Relaxed structures: Cs3KAu2P2

One point defect at a time was put into Cs3KAu2P2: Au vacancy; Li interstitial. The perfect cell has 32 atoms. Its lattice was held, and the atoms relaxed.

Cs3KAu2P2 (Pm), relaxed in r2SCAN+D3(BJ)-ATM:
{"group": "Pm", "cell": {"a": 6.393, "b": 6.489, "c": 6.711, "beta": 109.24}, "sites": [["Au", "2c", 0.5295, 0.2494, 0.1893], ["Cs", "1a", 0.3395, 0, 0.6738], ["Cs", "1a", 0.985, 0, 0.0083], ["Cs", "1b", 0.0701, 0.5, 0.3538], ["K", "1b", 0.7204, 0.5, 0.6756], ["P", "1a", 0.7512, 0, 0.4313], ["P", "1b", 0.3296, 0.5, 0.935]]}

A neutral Au vacancy in Cs3KAu2P2 (Pm), 32-atom cell, spin-polarized, relaxed in r2SCAN:
31
Lattice="-4.564 6.6014 -6.0793 4.564 6.6014 6.0793 8.9098 0 -6.0442" pbc="T T T"
Au 4.355 4.748 -8.998
Au 4.536 8.146 -8.826
K 7.299 3.246 -7.85
K 7.323 10.039 -7.689
P 5.551 6.335 -7.634
P -1.134 6.603 -7.597
Cs 2.263 6.561 -6.136
Cs 4.45 3.236 -5.739
Cs 4.348 9.89 -5.672
P 7.636 9.903 -4.247
P 1.076 3.307 -4.063
Cs 5.98 0.061 -3.996
Cs -0.76 6.641 -3.974
Cs 5.994 6.595 -3.973
P 1.02 9.915 -4.024
P 7.863 3.297 -3.826
Au 2.31 1.658 -2.84
Au 2.302 4.963 -2.841
Au 9.093 5.063 -2.769
Au 2.285 8.261 -2.838
Au 2.283 11.573 -2.845
K 5.151 9.96 -1.8
K 5.114 3.289 -1.662
P 3.418 6.617 -1.515
P 10.275 6.606 -1.454
Cs 6.883 6.629 -0.095
Cs 0.094 0.035 -0.042
Cs 0.081 6.731 0.02
Cs 2.229 9.942 0.409
Cs 2.187 3.349 0.459
Cs 3.849 6.603 2.072

A neutral Au vacancy in Cs3KAu2P2 (Pm), 32-atom cell, spin-polarized, relaxed in PBEsol:
31
Lattice="-4.5357 6.4048 -6.0631 4.5357 6.4048 6.0631 8.7574 0 -5.9551" pbc="T T T"
Au 4.257 4.639 -8.903
Au 4.399 7.921 -8.77
K 7.214 3.166 -7.736
K 7.227 9.704 -7.613
P 5.435 6.19 -7.502
P -1.165 6.407 -7.5
Cs 2.179 6.38 -6.078
Cs 4.357 3.138 -5.694
Cs 4.306 9.586 -5.602
P 7.533 9.622 -4.199
P 1.031 3.213 -4.071
Cs -0.797 6.437 -3.952
P 0.986 9.621 -4.044
Cs 5.846 0.062 -3.93
P 7.716 3.214 -3.857
Cs 5.875 6.399 -3.907
Au 2.252 1.602 -2.81
Au 2.25 4.824 -2.808
Au 2.231 8.008 -2.808
Au 2.23 11.235 -2.813
Au 8.946 4.908 -2.714
K 5.106 9.658 -1.757
K 5.083 3.193 -1.65
P 3.368 6.424 -1.437
P 10.129 6.358 -1.317
Cs 0.061 0.033 -0.039
Cs 6.767 6.406 -0.038
Cs 0.067 6.507 0.021
Cs 2.212 9.646 0.42
Cs 2.192 3.237 0.462
Cs 3.771 6.41 2.095

A neutral Au vacancy in Cs3KAu2P2 (Pm), 32-atom cell, spin-polarized, relaxed in r2SCAN+D3(BJ)-ATM:
31
Lattice="-4.5676 6.4887 -6.0644 4.5676 6.4887 6.0644 8.8543 0 -5.9823" pbc="T T T"
Au 4.321 4.677 -8.923
Au 4.471 8.026 -8.789
K 7.274 3.196 -7.745
P 5.514 6.262 -7.553
K 7.281 9.832 -7.631
P -1.15 6.488 -7.536
Cs 2.225 6.458 -6.107
Cs 4.414 3.181 -5.686
Cs 4.332 9.723 -5.62
P 7.599 9.732 -4.195
P 1.048 3.252 -4.067
Cs 5.927 0.055 -3.953
Cs -0.782 6.517 -3.962
P 0.996 9.746 -4.038
Cs 5.938 6.487 -3.935
P 7.799 3.257 -3.844
Au 2.291 1.627 -2.821
Au 2.284 4.88 -2.821
Au 2.264 8.12 -2.819
Au 2.264 11.373 -2.825
Au 9.044 4.983 -2.74
K 5.134 9.785 -1.741
K 5.111 3.236 -1.634
P 3.407 6.507 -1.469
P 10.231 6.488 -1.39
Cs 0.083 0.027 -0.051
Cs 6.843 6.515 -0.083
Cs 0.072 6.6 0.012
Cs 2.222 9.758 0.441
Cs 2.199 3.283 0.464
Cs 3.823 6.491 2.08

A neutral Li interstitial in Cs3KAu2P2 (Pm), 32-atom cell, relaxed in r2SCAN:
33
Lattice="-4.564 6.6014 -6.0793 4.564 6.6014 6.0793 8.9098 0 -6.0442" pbc="T T T"
Au 4.504 8.373 -9.298
Au 4.349 5.059 -8.86
K 6.762 3.25 -7.873
P 5.448 6.86 -7.718
K 7.256 9.852 -7.732
P -0.903 6.749 -7.593
Cs 2.268 6.666 -6.072
Cs 4.11 3.25 -5.678
Cs 4.435 9.852 -5.629
P 8.13 3.25 -4.935
Cs 6.02 6.581 -4.163
Cs 6.02 13.123 -4.163
P 0.878 3.25 -3.903
Cs -0.716 6.539 -3.933
P 7.785 9.852 -3.889
P 1.261 9.852 -3.699
Au 9.068 4.729 -3.219
Au 2.327 1.657 -2.76
Au 2.327 4.844 -2.76
Au 8.913 8.043 -2.78
Au 2.531 8.106 -2.687
Au 2.531 11.598 -2.687
K 5.617 3.25 -2.187
K 5.22 9.852 -1.657
P 10.012 6.243 -1.639
P 3.661 6.353 -1.513
Li 0.696 3.25 -1.423
Cs 0.173 6.628 -0.172
Cs 0.173 13.075 -0.172
Cs 6.832 6.436 0.007
Cs 2.193 9.852 0.442
Cs 2.943 3.25 0.537
Cs 3.848 6.563 2.146

A neutral Li interstitial in Cs3KAu2P2 (Pm), 32-atom cell, relaxed in PBEsol:
33
Lattice="-4.5357 6.4048 -6.0631 4.5357 6.4048 6.0631 8.7574 0 -5.9551" pbc="T T T"
Au 4.392 8.09 -9.165
Au 4.225 4.896 -8.82
K 6.647 3.154 -7.749
K 7.187 9.558 -7.654
P 5.352 6.599 -7.584
P -0.938 6.475 -7.488
Cs 2.192 6.46 -6.028
Cs 4.052 3.154 -5.586
Cs 4.364 9.558 -5.61
P 7.972 3.154 -4.791
Cs 5.883 6.377 -4.093
Cs 5.883 12.739 -4.093
P 7.649 9.558 -3.95
P 0.889 3.154 -3.877
Cs -0.728 6.332 -3.903
P 1.19 9.558 -3.816
Au 8.928 4.622 -3.102
Au 8.761 7.816 -2.757
Au 2.308 1.566 -2.719
Au 2.308 4.741 -2.719
Au 2.445 7.883 -2.706
Au 2.445 11.234 -2.706
K 5.519 3.154 -2.065
K 5.189 9.558 -1.677
P 9.888 6.113 -1.521
Li 0.699 3.154 -1.402
P 3.598 6.237 -1.425
Cs 0.143 6.433 -0.161
Cs 0.143 12.684 -0.161
Cs 6.728 6.252 0.035
Cs 2.228 9.558 0.447
Cs 2.853 3.154 0.557
Cs 3.807 6.38 2.16

A neutral Li interstitial in Cs3KAu2P2 (Pm), 32-atom cell, relaxed in r2SCAN+D3(BJ)-ATM:
33
Lattice="-4.5676 6.4887 -6.0644 4.5676 6.4887 6.0644 8.8543 0 -5.9823" pbc="T T T"
Au 4.457 8.21 -9.212
Au 4.286 4.952 -8.835
K 6.723 3.195 -7.803
K 7.23 9.684 -7.658
P 5.417 6.696 -7.638
P -0.926 6.585 -7.519
Cs 2.24 6.535 -6.04
Cs 4.118 3.195 -5.607
Cs 4.404 9.684 -5.606
P 8.06 3.195 -4.852
Cs 5.96 6.441 -4.115
P 0.89 3.195 -3.879
Cs -0.727 6.425 -3.916
P 7.723 9.684 -3.947
P 1.217 9.684 -3.771
Au 9.024 4.669 -3.147
Au 8.854 7.926 -2.77
Au 2.327 1.606 -2.721
Au 2.327 4.783 -2.721
Au 2.502 7.987 -2.702
Au 2.502 11.38 -2.702
K 5.555 3.195 -2.055
K 5.236 9.684 -1.651
P 9.984 6.182 -1.574
P 3.642 6.294 -1.455
Li 0.688 3.195 -1.408
Cs 0.151 6.544 -0.178
Cs 0.151 12.823 -0.178
Cs 6.807 6.344 0.024
Cs 2.237 9.684 0.45
Cs 2.875 3.195 0.564
Cs 10.528 6.438 1.949
Cs 3.84 6.453 2.149
